Relaxed structures: Ga4PAs2Sb

Biaxial strain was applied to Ga4PAs2Sb in the (001) plane. Positive strain is tensile. Indices refer to the conventional cell of the ordered crystal (Pm). The atoms and the rest of the lattice relaxed, so that the only stress is the imposed one.

Ga4PAs2Sb (Pm), -1.2% biaxial strain in the (001) plane, relaxed in PBE (VASP):
{"group": "Pm", "cell": {"a": 5.729, "b": 4.052, "c": 8.27, "beta": 90.04}, "sites": [["As", "1a", 0.2479, 0, 0.0068], ["As", "1b", 0.7482, 0.5, 0.2546], ["Ga", "1a", 0.0327, 0, 0.7415], ["Ga", "1a", 0.9976, 0, 0.2571], ["Ga", "1b", 0.4797, 0.5, 0.4877], ["Ga", "1b", 0.4967, 0.5, 0.0135], ["P", "1a", 0.249, 0, 0.4919], ["Sb", "1b", 0.7483, 0.5, 0.747]]}

Ga4PAs2Sb (Pm), -2.4% biaxial strain in the (001) plane, relaxed in PBE (VASP):
{"group": "Pm", "cell": {"a": 5.659, "b": 4.003, "c": 8.33, "beta": 90.03}, "sites": [["As", "1a", 0.2461, 0, 0.0067], ["As", "1b", 0.747, 0.5, 0.2545], ["Ga", "1a", 0.0348, 0, 0.7415], ["Ga", "1a", 0.9991, 0, 0.2572], ["Ga", "1b", 0.481, 0.5, 0.4876], ["Ga", "1b", 0.498, 0.5, 0.0136], ["P", "1a", 0.2479, 0, 0.4919], ["Sb", "1b", 0.7462, 0.5, 0.7471]]}

Ga4PAs2Sb (Pm), -3.6% biaxial strain in the (001) plane, relaxed in PBE (VASP):
{"group": "Pm", "cell": {"a": 5.59, "b": 3.954, "c": 8.404, "beta": 90.03}, "sites": [["As", "1a", 0.2439, 0, 0.0065], ["As", "1b", 0.7455, 0.5, 0.2544], ["Ga", "1a", 0.001, 0, 0.2572], ["Ga", "1a", 0.0376, 0, 0.7415], ["Ga", "1b", 0.4824, 0.5, 0.4875], ["Ga", "1b", 0.4997, 0.5, 0.0137], ["P", "1a", 0.2463, 0, 0.4921], ["Sb", "1b", 0.7436, 0.5, 0.7472]]}

Ga4PAs2Sb (Pm), -3.6% biaxial strain in the (001) plane, other dimensions held, relaxed in PBE (VASP):
{"group": "Pm", "cell": {"a": 5.59, "b": 3.954, "c": 8.224, "beta": 90.04}, "sites": [["As", "1a", 0.2456, 0, 0.0068], ["As", "1b", 0.7472, 0.5, 0.2547], ["Ga", "1a", 0.0358, 0, 0.7415], ["Ga", "1a", 0.9991, 0, 0.257], ["Ga", "1b", 0.4806, 0.5, 0.4876], ["Ga", "1b", 0.4982, 0.5, 0.0137], ["P", "1a", 0.2478, 0, 0.4916], ["Sb", "1b", 0.7458, 0.5, 0.7471]]}
